InCu7O4 (R-3m)

The starting structure is that of Cu2O (Pn-3m), with 1/8 of the Cu replaced by In in one ordered arrangement.

How was it computed?
Structure relaxed by PBE in the program VASP. Also run on that structure: local-orbital PBE+U+D3(BJ) (SIESTA; U = 4.5 eV on Cu 3d).

Computing times, on virtual CPUs of a shared server
Method | k-points | One run
PBE (VASP) | 5×5×5 | not given
PBE+U+D3(BJ) (SIESTA) | 5×5×5 | 64 s on 4 CPUs
One run is the wall time to compute the 12-atom cell from scratch, at fixed geometry with those k-points, plus any analysis of its bands, orbitals and charges, which differs between methods.

A machine-learned potential finds that this structure, once disturbed, distorts and gains at least 7 meV per atom.

Where are the atoms?
data_InCu7O4
_symmetry_space_group_name_H-M 'R-3m'
_symmetry_Int_Tables_number 166
_cell_length_a 6.238
_cell_length_b 6.238
_cell_length_c 15.548
_cell_angle_alpha 90
_cell_angle_beta 90
_cell_angle_gamma 120
loop_
_atom_site_label
_atom_site_fract_x
_atom_site_fract_y
_atom_site_fract_z
O1 0 0 0.3772
O2 0 0 0.1553
Cu1 0 0.5 0
Cu2 0 0 0.5
Cu3 0 0.5 0.5
In1 0 0 0

What does the calculation predict?
Method | Band gap (eV) | Formation energy (eV/atom) | Volume per atom (Å³) | Harmonic-mean electron mass (m_e)
PBE | 0.24 | −0.398 | 14.55 | n/a
PBE+U+D3(BJ) | 0.51 | n/a | n/a | 0.248

The machine-learned potential MACE-MPA-0 has no result, as it relaxes the crystal to another structure.